Relaxed structures: Tl2ZnTiS4

Shear strain was applied to Tl2ZnTiS4 between [100] and [010]. The strain is the decrease of the right angle between them, in hundredths of a radian. Indices refer to the conventional cell of the ordered crystal (C2/m). On the hexagonal axes of the simpler crystal in which Ti and Zn aren't told apart, [010] is of the type <11-20>. Only the atoms relaxed in the strained cells.

Tl2ZnTiS4 (C2/m), +1.5% shear strain between [100] and [010], relaxed in PBE (GPAW):
{"group": "P-1", "cell": {"a": 3.607, "b": 6.685, "c": 7.625, "alpha": 96.87, "beta": 102.82, "gamma": 90.11}, "sites": [["S", "2i", 0.0939, 0.3985, 0.1979], ["S", "2i", 0.4218, 0.1515, 0.8394], ["Ti", "1e", 0.5, 0.5, 0], ["Tl", "2i", 0.2315, 0.759, 0.4736], ["Zn", "1a", 0, 0, 0]]}

Tl2ZnTiS4 (C2/m), +3% shear strain between [100] and [010], relaxed in PBE (GPAW):
{"group": "P-1", "cell": {"a": 3.607, "b": 6.685, "c": 7.599, "alpha": 96.87, "beta": 102.0, "gamma": 90.21}, "sites": [["S", "2i", 0.0889, 0.3988, 0.198], ["S", "2i", 0.4241, 0.1515, 0.8396], ["Ti", "1e", 0.5, 0.5, 0], ["Tl", "2i", 0.2257, 0.7594, 0.4733], ["Zn", "1a", 0, 0, 0]]}

Tl2ZnTiS4 (C2/m), +4.5% shear strain between [100] and [010], relaxed in PBE (GPAW):
{"group": "P-1", "cell": {"a": 3.608, "b": 6.685, "c": 7.574, "alpha": 96.87, "beta": 101.19, "gamma": 90.32}, "sites": [["S", "2i", 0.0837, 0.3991, 0.198], ["S", "2i", 0.4265, 0.1514, 0.8398], ["Ti", "1e", 0.5, 0.5, 0], ["Tl", "2i", 0.2193, 0.7598, 0.4726], ["Zn", "1a", 0, 0, 0]]}
